Hexagonal Eu2Cu9Co3As7 from first principles

The starting structure is that of La2Cu9Mn3As7 (P-6), with La replaced by Eu, and Mn replaced by Co.

Method
VASP relaxed the atoms and the lattice in PBE+U, with PBE PAW potentials (Co, Cu, As, Eu), a 520 eV cutoff, Gaussian smearing of 0.1 eV, U = 6 eV on Eu f and 3×3×7 k-points along the computed cell's own vectors. The spins are collinear and spin–orbit coupling is left out, so no moment has an orbital part. An atom's moment is the part within a sphere round it, so the atoms' moments needn't add up to the cell's. In a test, a search of spin orders like the one below ended with antiparallel spins for three in four known antiferromagnets, and with parallel ones for seven in eight ferromagnets.

Computing times, on virtual CPUs of a shared server
Method | k-points | Work | Runs | Total CPU time
PBE+U (VASP) | 3×3×7 | 1 cell of 21 atoms, relaxed | 7 | 23 h
A total includes any relaxation, mostly from another method's geometry, and further runs for band edges, spin states, other properties or references, whose cells and meshes can differ.

The PBE+U formation energy is against the pure elements, each relaxed by the same method, and has no fitted corrections. In a test on known compounds, such values lay typically 0.05 eV per atom from measured enthalpies, and over 0.18 in one case of ten. It doesn't show whether the crystal is stable against other compounds.

Structure
The crystal is hexagonal (P-6). Its 21-atom cell in extended XYZ format, in Å:
21
Lattice="9.7063 0 0 -4.8531 8.4059 0 0 0 3.95" pbc="T T T"
Co -0.163 7.25 1.975
Co -1.344 4.639 1.975
Co 1.507 4.922 1.975
Cu 2.999 1.121 0
Cu 7.236 2.037 0
Cu 4.324 5.248 0
Cu 2.047 6.816 0
Cu -2.073 6.77 0
Cu 0.026 3.226 0
Cu 7.014 0.247 1.975
Cu 5.985 5.951 1.975
Cu 1.56 2.208 1.975
As 5.39 0.383 0
As 6.68 4.476 0
As 2.49 3.547 0
As 3.445 6.427 1.975
As -2.435 8.176 1.975
As -1.01 2.209 1.975
As 0 5.604 0
Eu 0 0 0
Eu 4.853 2.802 1.975

Spin moments in μB, in the same order of atoms:
PBE+U: 0.17 0.17 0.17 −0.01 −0.01 −0.01 −0.01 −0.01 −0.01 0.00 0.00 0.00 −0.01 −0.01 −0.01 −0.02 −0.02 −0.02 0.00 6.70 6.72

Results
Net spin moment of the 21-atom cell: PBE+U gives 14.49 μB
Formation energy: PBE+U gives −0.197 eV/atom
Volume: PBE+U gives 15.35 Å³ per atom

In PBE+U the state given has parallel spins, and no gap or one of under 0.1 eV. Its spins started with sizes of 2.5 μB on Co and 7 μB on Eu. The crystal was first relaxed from a start with the spin of Eu opposed to those of the 3d metals, and two other patterns of signs were then tried at that geometry. The first state is the one given. The nearest other had antiparallel spins that cancel, and lay 3 meV per atom of Eu above it. So small a difference leaves the true order open. The relaxation kept the symmetry of the atoms and their starting spins. Any distortions of under 0.02 Å were then averaged out.